Relaxed structures: InGaSTe

Sheets with different numbers of (0001) layers were taken from layered InGaSTe, stacked as in the bulk. Indices refer to the conventional cell of the ordered crystal (P-3m1). Each sheet stands free in vacuum, and its atoms and in-plane lattice relaxed.

InGaSTe (P-3m1), relaxed in HSE06+D3 (VASP):
{"group": "P-3m1", "cell": {"a": 3.947, "c": 16.899}, "sites": [["Ga", "2d", "1/3", "2/3", 0.3516], ["In", "2d", "1/3", "2/3", 0.1965], ["S", "2d", "1/3", "2/3", 0.5954], ["Te", "2d", "1/3", "2/3", 0.896]]}

InGaSTe (P-3m1), relaxed in rVV10 (our DFT code):
{"group": "P-3m1", "cell": {"a": 4.042, "c": 16.559}, "sites": [["Ga", "2d", "1/3", "2/3", 0.3569], ["In", "2d", "1/3", "2/3", 0.196], ["S", "2d", "1/3", "2/3", 0.5888], ["Te", "2d", "1/3", "2/3", 0.9006]]}

A sheet of InGaSTe (P-3m1), 1 layer, relaxed in HSE06+D3 (VASP):
4
Lattice="3.9426 0 0 -1.9713 3.4144 0 0 0 18.1618" pbc="T T F"
Te 1.971 1.138 6.543
In 0 2.276 8.109
Ga 0 2.276 10.73
S 1.971 1.138 11.641

A sheet of InGaSTe (P-3m1), 1 layer, relaxed in rVV10 (our DFT code):
4
Lattice="4.018 0 0 -2.009 3.4797 0 0 0 18.1618" pbc="T T F"
Te 2.009 1.16 6.487
In 0 2.32 8.097
Ga 0 2.32 10.759
S 2.009 1.16 11.679

A sheet of InGaSTe (P-3m1), 1 layer, relaxed in r2SCAN+D3(BJ) (our DFT code):
4
Lattice="3.9463 0 0 -1.9731 3.4176 0 0 0 18.1618" pbc="T T F"
Te 1.973 1.139 6.546
In 0 2.278 8.116
Ga 0 2.278 10.724
S 1.973 1.139 11.636

A sheet of InGaSTe (P-3m1), 2 layers, relaxed in HSE06+D3 (VASP):
8
Lattice="3.9453 0 0 -1.9727 3.4168 0 0 0 26.2637" pbc="T T F"
Te 1.973 1.139 6.411
In 0 2.278 7.975
Ga 0 2.278 10.595
S 1.973 1.139 11.498
S 0 2.278 14.766
Ga 1.973 1.139 15.668
In 1.973 1.139 18.289
Te 0 2.278 19.853

A sheet of InGaSTe (P-3m1), 2 layers, relaxed in rVV10 (our DFT code):
8
Lattice="4.0389 0 0 -2.0195 3.4978 0 0 0 26.2637" pbc="T T F"
Te 2.019 1.166 6.512
In 0 2.332 8.098
Ga 0 2.332 10.759
S 2.019 1.166 11.671
S 0 2.332 14.593
Ga 2.019 1.166 15.505
In 2.019 1.166 18.165
Te 0 2.332 19.752

A sheet of InGaSTe (P-3m1), 2 layers, relaxed in r2SCAN+D3(BJ) (our DFT code):
8
Lattice="3.9518 0 0 -1.9759 3.4223 0 0 0 26.2637" pbc="T T F"
Te 1.976 1.141 6.535
In 0 2.282 8.103
Ga 0 2.282 10.712
S 1.976 1.141 11.61
S 0 2.282 14.654
Ga 1.976 1.141 15.552
In 1.976 1.141 18.161
Te 0 2.282 19.729

A sheet of InGaSTe (P-3m1), 3 layers, relaxed in HSE06+D3 (VASP):
12
Lattice="3.9452 0 0 -1.9726 3.4166 0 0 0 34.7198" pbc="T T F"
Te 1.973 1.139 6.326
In 0 2.278 7.892
Ga 0 2.278 10.512
S 1.973 1.139 11.416
S 0 2.278 14.684
Ga 1.973 1.139 15.583
In 1.973 1.139 18.204
Te 0 2.278 19.77
Te 1.973 1.139 23.269
In 0 2.278 24.834
Ga 0 2.278 27.455
S 1.973 1.139 28.363

A sheet of InGaSTe (P-3m1), 3 layers, relaxed in rVV10 (our DFT code):
12
Lattice="4.0355 0 0 -2.0178 3.4948 0 0 0 34.7198" pbc="T T F"
Te 2.018 1.165 6.512
In 0 2.33 8.103
Ga 0 2.33 10.763
S 2.018 1.165 11.679
S 0 2.33 14.601
Ga 2.018 1.165 15.498
In 2.018 1.165 18.162
Te 0 2.33 19.765
Te 2.018 1.165 23.045
In 0 2.33 24.65
Ga 0 2.33 27.314
S 2.018 1.165 28.216

A sheet of InGaSTe (P-3m1), 3 layers, relaxed in r2SCAN+D3(BJ) (our DFT code):
12
Lattice="3.9483 0 0 -1.9741 3.4193 0 0 0 34.7198" pbc="T T F"
Te 1.974 1.14 6.49
In 0 2.28 8.06
Ga 0 2.28 10.67
S 1.974 1.14 11.57
S 0 2.28 14.632
Ga 1.974 1.14 15.53
In 1.974 1.14 18.14
Te 0 2.28 19.712
Te 1.974 1.14 23.165
In 0 2.28 24.738
Ga 0 2.28 27.349
S 1.974 1.14 28.254
